Relaxed structures: Mg2Zn3O5

One point defect at a time was put into Mg2Zn3O5: O vacancy (site 4 of 5); Zn vacancy (site 2 of 3); Mg interstitial. The perfect cell has 30 atoms. Its lattice was held, and the atoms relaxed.

A neutral O vacancy (site 4 of 5) in Mg2Zn3O5 (R3m), 30-atom cell, relaxed in PBE:
29
Lattice="4.8989 -2.8284 0 4.8989 2.8284 0 1.633 0.9428 13.2951" pbc="T T T"
O 3.266 0.004 2.002
O 6.535 -0.002 2.002
O 4.896 2.827 2.002
Mg 3.266 1.886 2.625
Mg 4.899 -0.943 2.683
Mg 6.532 1.885 2.683
O 4.899 -0.943 4.675
O 6.532 1.885 4.675
Zn 8.165 0.779 5.296
Zn 1.775 1.025 5.296
Zn 4.757 1.025 5.296
O 1.642 0.948 7.3
O 4.89 0.948 7.3
O 8.165 0.932 7.3
Zn 3.266 -0.01 7.96
Zn 6.523 0.005 7.96
Zn 4.908 2.834 7.959
O 3.266 -0.002 9.975
O 6.53 0.001 9.975
O 4.901 2.829 9.974
Zn 4.899 -0.943 10.65
Zn 3.266 1.886 10.643
Zn 6.532 1.886 10.65
O 4.899 -0.944 12.663
O 3.267 1.886 12.659
O 6.531 1.886 12.663
Mg 1.636 0.944 13.28
Mg 4.898 0.941 13.28
Mg 8.163 0.943 13.28

A neutral Zn vacancy (site 2 of 3) in Mg2Zn3O5 (R3m), 30-atom cell, spin-polarized, relaxed in PBE:
29
Lattice="4.8989 -2.8284 0 4.8989 2.8284 0 1.633 0.9428 13.2951" pbc="T T T"
O 3.264 -0.001 1.969
O 6.532 0.002 1.977
O 4.901 2.827 1.977
Mg 4.897 -0.942 2.627
Mg 3.266 1.883 2.627
Mg 6.534 1.887 2.633
O 4.887 -0.936 4.621
O 3.266 1.872 4.621
O 6.544 1.892 4.625
Zn 1.643 0.938 5.335
Zn 4.888 0.937 5.335
Zn 8.165 0.954 5.335
O 6.311 -1.758 7.253
O 8.165 0.687 7.253
O 5.119 1.07 7.253
Zn 6.532 0 8.015
Zn 4.899 2.828 8.015
O 6.532 0 9.994
O 4.899 2.828 9.994
O 3.267 0 10.168
Zn 4.886 -0.936 10.649
Zn 3.266 1.871 10.649
Zn 6.546 1.894 10.649
O 4.91 -0.95 12.659
O 8.164 -0.93 12.659
O 6.522 1.88 12.659
Mg 1.639 0.939 13.271
Mg 4.893 0.939 13.266
Mg 8.165 0.95 13.271

A neutral Mg interstitial in Mg2Zn3O5 (R3m), 30-atom cell, relaxed in PBE:
31
Lattice="4.8989 -2.8284 0 4.8989 2.8284 0 1.633 0.9428 13.2951" pbc="T T T"
Mg 4.843 -2.789 0.006
Mg 3.218 0.029 0.143
O 6.472 0.03 1.937
O 9.739 0.035 1.948
O 3.21 0.032 2.179
Mg 4.929 -0.953 2.705
Mg 8.099 -0.812 2.698
Mg 6.393 1.862 2.696
O 5.537 -1.295 4.579
O 8.09 -0.12 4.576
O 5.797 1.504 4.574
Zn 3.785 -1.277 5.372
Zn 1.794 0.184 5.368
Zn 4.053 1.18 5.367
Mg 6.474 0.03 5.648
O 6.458 -1.772 7.362
O 8.06 0.908 7.363
O 4.939 0.952 7.365
Zn 3.218 0.029 7.988
Zn 9.752 0.03 8.028
Zn 6.49 0.027 8.289
O 3.21 0.025 9.991
O 9.749 0.04 10.025
O 6.494 0.025 10.193
Zn 4.81 -0.915 10.746
Zn 3.27 1.879 10.748
Zn 6.474 1.954 10.746
O 4.834 -0.889 12.712
O 8.142 -0.933 12.713
O 6.456 1.916 12.712
Mg 8.104 0.97 13.292
